Orthorhombic YZn2Ge2 from first principles

The starting structure is a calculated one from the Alexandria database (agm005928502).

Our DFT code relaxed the cell in r2SCAN, with our DFT code's soft PAW datasets, plane waves to 500 eV, Gaussian smearing of 0.1 eV. A copy was also relaxed with PBEsol (our DFT code) and the machine-learned potential PET-OMat-S.

Computing times, on virtual CPUs of a shared AMD EPYC server
Method | k-points | One run
r2SCAN (our DFT code) | 8×8×8 | 2.3 min on 1 CPU
r2SCAN (VASP) | 8×8×8 | not given
PBEsol (our DFT code) | 8×8×8 | 70 s on 1 CPU
r2SCAN (our DFT code, second run) | 8×8×8 | 73 s on 1 CPU
HSE06 (our DFT code) | 8×8×8 | 73 s on 16 CPUs
PET-OMat-S | n/a | under 1 s on 1 CPU
One run is the wall time to compute the 10-atom cell from scratch, at fixed geometry with those k-points, plus any analysis of its bands, orbitals and charges, which differs between methods.

The density of states is a broadened average over interpolated bands, and can be 20% or more from the value at the Fermi level itself.

Property | r2SCAN | PBEsol | PET-OMat-S
Formation energy (eV/atom) | −0.407 | −0.435 | −0.391
Volume per atom (Å³) | 18.36 | 17.71 | 18.63
Bulk modulus (GPa) | n/a | 85 | 72
Density of states at E_F (states/eV per atom) | 0.28 | 0.29 | n/a
Shear modulus (GPa) | n/a | 55 | 42
Debye temperature from elasticity (K) | n/a | 360 | 316
Highest phonon at Γ (cm⁻¹) | n/a | 225 | 207

It has no band gap in r2SCAN, and the states at the Fermi level are mainly Ge p and Y d. It has none in HSE06 either.

At 0 K, PBEsol finds no imaginary vibration at the zone centre.

data_YZn2Ge2
_symmetry_space_group_name_H-M 'Cmcm'
_symmetry_Int_Tables_number 63
_cell_length_a 3.982
_cell_length_b 23.202
_cell_length_c 3.975
_cell_angle_alpha 90
_cell_angle_beta 90
_cell_angle_gamma 90
loop_
_atom_site_label
_atom_site_fract_x
_atom_site_fract_y
_atom_site_fract_z
Zn1 0 0.5398 0.25
Zn2 0 0.0379 0.75
Ge1 0 0.3893 0.25
Ge2 0 0.2497 0.75
Y1 0 0.1498 0.25